Relaxed structures: LaTaO4

The amount of C in LaTaO4 was varied, by putting it in place of one O atom (site 1 of 4) in cells of 24 and 12 atoms. In each cell the atoms and the lattice relaxed.

LaTaO4 (Cmc21), relaxed in HISS:
{"group": "Cmc2_1", "cell": {"a": 3.933, "b": 14.701, "c": 5.629}, "sites": [["La", "4a", 0, 0.172, 0.5102], ["O", "4a", 0, 0.0867, 0.9308], ["O", "4a", 0, 0.302, 0.2581], ["O", "4a", 0, 0.3372, 0.7296], ["O", "4a", 0, 0.4699, 0.1228], ["Ta", "4a", 0, 0.4151, 0.4626]]}

C substituting for O (site 1 of 4) in LaTaO4 (Cmc21), 6.25% C, spin-polarized, relaxed in HSE06:
24
Lattice="-4.0099 -0.025 -5.6136 4.0093 -0.0274 -5.6131 -2.0025 -7.397 -0.0349" pbc="T T T"
O -2.009 -6.198 -10.509
La -1.988 -4.813 -8.427
Ta -1.982 -1.278 -8.209
O -0.004 -1.181 -7.961
O -4.115 -4.973 -6.951
O 0.104 -5.041 -6.966
O -1.927 -2.943 -6.995
O 1.925 -2.939 -7.032
O -2.285 -0.428 -6.355
O 2.259 -0.455 -6.335
La -4.02 -2.557 -5.729
La 0.026 -2.534 -5.604
C -2.009 -6.254 -5.468
Ta 0.121 -6.167 -5.459
Ta -4.135 -6.146 -5.461
O -4.015 -4.498 -4.297
O 0.002 -4.479 -4.3
O -2.084 -2.45 -4.098
O 2.084 -2.46 -4.071
O -3.832 -7.016 -3.569
O -0.18 -7.016 -3.556
La -2.02 -4.766 -2.965
Ta -1.972 -1.265 -2.61
O -0.003 -1.534 -2.528

C substituting for O (site 1 of 4) in LaTaO4 (Cmc21), 6.25% C, spin-polarized, relaxed in PBEsol:
24
Lattice="-3.9854 -0.0253 -5.5927 3.9849 -0.0272 -5.5923 -1.9907 -7.308 -0.0352" pbc="T T T"
O -1.995 -6.21 -10.398
La -1.974 -4.797 -8.365
Ta -1.99 -1.265 -8.187
O 0 -1.102 -7.945
O 0.114 -4.978 -6.959
O -1.887 -2.92 -6.973
O 1.89 -2.923 -7.015
O -4.094 -4.884 -6.929
O 2.264 -0.474 -6.302
O -2.294 -0.444 -6.32
La -4.001 -2.511 -5.725
La 0.025 -2.445 -5.569
C -1.994 -6.199 -5.481
Ta -4.107 -6.063 -5.431
Ta 0.123 -6.08 -5.434
O -4.009 -4.425 -4.276
O 0.022 -4.397 -4.291
O -2.081 -2.431 -4.111
O 2.082 -2.423 -4.085
O -3.716 -6.9 -3.538
O -0.26 -6.882 -3.512
La -2.003 -4.753 -2.971
Ta -1.981 -1.259 -2.607
O 0 -1.56 -2.534

C substituting for O (site 1 of 4) in LaTaO4 (Cmc21), 6.25% C, spin-polarized, relaxed in r2SCAN:
24
Lattice="-4.0088 -0.0248 -5.6358 4.0077 -0.0264 -5.635 -2.0026 -7.3418 -0.0346" pbc="T T T"
O -2.008 -6.219 -10.524
La -1.986 -4.831 -8.434
Ta -1.995 -1.268 -8.247
O -0.002 -1.114 -8.005
O 1.904 -2.925 -7.069
O 0.11 -5.021 -7.005
O -4.116 -4.928 -6.972
O -1.903 -2.931 -7.036
O 2.266 -0.468 -6.352
O -2.292 -0.443 -6.372
La -4.021 -2.512 -5.757
La 0.023 -2.437 -5.602
C -2.007 -6.247 -5.511
Ta -4.131 -6.097 -5.474
Ta 0.122 -6.11 -5.478
O -4.023 -4.457 -4.318
O 0.012 -4.425 -4.337
O -2.093 -2.425 -4.124
O 2.094 -2.422 -4.102
O -3.786 -6.938 -3.565
O -0.219 -6.922 -3.54
La -2.016 -4.776 -2.979
O -0.001 -1.54 -2.557
Ta -1.99 -1.259 -2.62

C substituting for O (site 1 of 4) in LaTaO4 (Cmc21), 6.25% C, spin-polarized, relaxed in HISS:
24
Lattice="-4.0025 -0.0255 -5.6041 4.0017 -0.027 -5.6035 -1.9997 -7.3542 -0.0351" pbc="T T T"
O -2.005 -6.176 -10.503
La -1.983 -4.808 -8.401
Ta -1.993 -1.272 -8.192
O -0.002 -1.159 -7.949
O 0.104 -5.022 -6.955
O -1.917 -2.923 -6.991
O 1.918 -2.919 -7.027
O -4.106 -4.947 -6.934
O 2.262 -0.459 -6.324
O -2.283 -0.433 -6.344
La -4.014 -2.527 -5.715
La 0.024 -2.487 -5.575
C -2.004 -6.24 -5.476
Ta -4.127 -6.11 -5.446
Ta 0.122 -6.128 -5.445
O -4.007 -4.477 -4.296
O 0.003 -4.455 -4.303
O -2.082 -2.431 -4.09
O 2.083 -2.438 -4.064
O -3.823 -6.967 -3.56
O -0.179 -6.963 -3.545
La -2.014 -4.759 -2.952
Ta -1.986 -1.258 -2.6
O -0.001 -1.523 -2.54

C substituting for O (site 1 of 4) in LaTaO4 (Cmc21), 12.5% C, spin-polarized, relaxed in HSE06:
12
Lattice="-4.0336 0 0 0 -0.0348 -5.6915 -2.0168 -7.3386 -0.0473" pbc="T T T"
Ta -4.034 -6.07 -5.59
C -2.017 -6.424 -5.189
O -4.034 -4.442 -4.446
O -2.017 -2.436 -4.123
O -4.034 -6.911 -3.534
La -2.017 -4.7 -2.949
Ta -2.017 -1.227 -2.636
O -4.034 -1.331 -2.444
O -4.034 -4.93 -1.425
O -2.017 -2.922 -1.421
O -2.017 -0.435 -0.738
La -4.034 -2.415 -0.097

C substituting for O (site 1 of 4) in LaTaO4 (Cmc21), 12.5% C, spin-polarized, relaxed in PBEsol:
12
Lattice="-3.9977 0 0 0 -0.0253 -5.6913 -1.9988 -7.2026 -0.0359" pbc="T T T"
Ta -3.998 -5.94 -5.55
C -1.999 -6.37 -5.178
O -3.998 -4.314 -4.414
O -1.999 -2.375 -4.175
O -3.998 -6.684 -3.456
La -1.999 -4.706 -2.925
Ta -1.999 -1.219 -2.66
O -3.998 -1.27 -2.476
O -1.999 -2.885 -1.46
O -3.998 -4.8 -1.387
O -1.999 -0.455 -0.733
La -3.998 -2.349 -0.109

C substituting for O (site 1 of 4) in LaTaO4 (Cmc21), 12.5% C, spin-polarized, relaxed in r2SCAN:
12
Lattice="-4.0278 0 0 0 -0.0282 -5.7273 -2.0139 -7.2642 -0.0395" pbc="T T T"
Ta -4.028 -5.999 -5.6
C -2.014 -6.405 -5.223
O -4.028 -4.373 -4.46
O -2.014 -2.39 -4.176
O -4.028 -6.778 -3.501
La -2.014 -4.723 -2.945
Ta -2.014 -1.221 -2.667
O -4.028 -1.289 -2.488
O -2.014 -2.902 -1.459
O -4.028 -4.866 -1.402
O -2.014 -0.446 -0.744
La -4.028 -2.363 -0.097

C substituting for O (site 1 of 4) in LaTaO4 (Cmc21), 12.5% C, spin-polarized, relaxed in HISS:
12
Lattice="-4.025 0 0 0 -0.0403 -5.6902 -2.0125 -7.2784 -0.0548" pbc="T T T"
Ta -4.025 -6.028 -5.585
C -2.013 -6.406 -5.206
O -4.025 -4.41 -4.457
O -2.013 -2.41 -4.128
O -4.025 -6.833 -3.528
La -2.013 -4.691 -2.945
Ta -2.013 -1.22 -2.634
O -4.025 -1.309 -2.459
O -4.025 -4.897 -1.42
O -2.013 -2.898 -1.439
O -2.013 -0.442 -0.742
La -4.025 -2.367 -0.088
